Relaxed structures: SbNbP2Cl2

Hydrostatic pressure was applied to SbNbP2Cl2. The atoms and the lattice relaxed at each pressure.

SbNbP2Cl2 (P-6m2), at 0.5 GPa, relaxed in PBE+D3(BJ) (VASP):
{"group": "P-6m2", "cell": {"a": 3.689, "c": 11.866}, "sites": [["Cl", "2g", 0, 0, 0.3335], ["Nb", "1a", 0, 0, 0], ["P", "2h", "1/3", "2/3", 0.1001], ["Sb", "1d", "1/3", "2/3", 0.5]]}

SbNbP2Cl2 (P-6m2), at 1 GPa, relaxed in PBE+D3(BJ) (VASP):
{"group": "P-6m2", "cell": {"a": 3.678, "c": 11.77}, "sites": [["Cl", "2g", 0, 0, 0.332], ["Nb", "1a", 0, 0, 0], ["P", "2h", "1/3", "2/3", 0.1012], ["Sb", "1d", "1/3", "2/3", 0.5]]}

SbNbP2Cl2 (P-6m2), at 2 GPa, relaxed in PBE+D3(BJ) (VASP):
{"group": "P-6m2", "cell": {"a": 3.657, "c": 11.615}, "sites": [["Cl", "2g", 0, 0, 0.3297], ["Nb", "1a", 0, 0, 0], ["P", "2h", "1/3", "2/3", 0.103], ["Sb", "1d", "1/3", "2/3", 0.5]]}
